Tetragonal Au3Cl2Br from first principles

Au3Cl2Br was built from Ag3Cl2Br (I4/mmm; itself made from AgCl by substitution) by replacing Ag by Au.

PBEsol: plane-wave DFT (Quantum ESPRESSO), gave the structure
PET-OMAD-S: machine-learned potential, relaxed for itself

Computing times, on virtual CPUs of a shared server
Method | k-points | One run
PBEsol (Quantum ESPRESSO) | 7×7×7 | 4.8 min on 2 CPUs
r2SCAN (GPAW) | 7×7×7 | not given
PET-OMAD-S | n/a | under 1 s on 1 CPU
One run is the wall time to compute the 6-atom cell from scratch, at fixed geometry with those k-points, plus any analysis of its bands, orbitals and charges, which differs between methods.

A machine-learned potential finds that this structure, once disturbed, distorts and gains at least 214 meV per atom. The formation energy's elemental references include the Br2 molecule.

The crystal is tetragonal (I4/mmm). Its primitive cell in JSON:
{"lattice_angstrom": [[0.0, -4.0571, 0.0], [-4.0571, 0.0, 0.0], [2.0286, -2.0286, -7.7643]], "species": ["Cl", "Cl", "Br", "Au", "Au", "Au"], "fractional": [[0.8309, 0.1691, 0.3382], [0.1691, 0.8309, 0.6618], [0.5, 0.5, 0.0], [0.0, 0.0, 0.0], [0.3299, 0.6701, 0.3402], [0.6701, 0.3299, 0.6598]]}

Formation energy (eV/atom): PBEsol gives 0.178, PET-OMAD-S gives 0.206
Volume per atom (Å³): PBEsol gives 21.30, PET-OMAD-S gives 21.04
Highest TO phonon at Γ (cm⁻¹): PBEsol gives 192, PET-OMAD-S gives 178

It has no band gap in PBEsol. Local-orbital PBE in the program SIESTA disagrees on the volume per atom, giving 23.48 Å³. PBE in the program VASP has no result, as it relaxes the crystal to another structure. mBJ in the program VASP has no result, as it failed a test of convergence.

At 0 K, PET-OMAD-S finds almost no stiffness against one strain. In PBEsol it is unstable against its elements.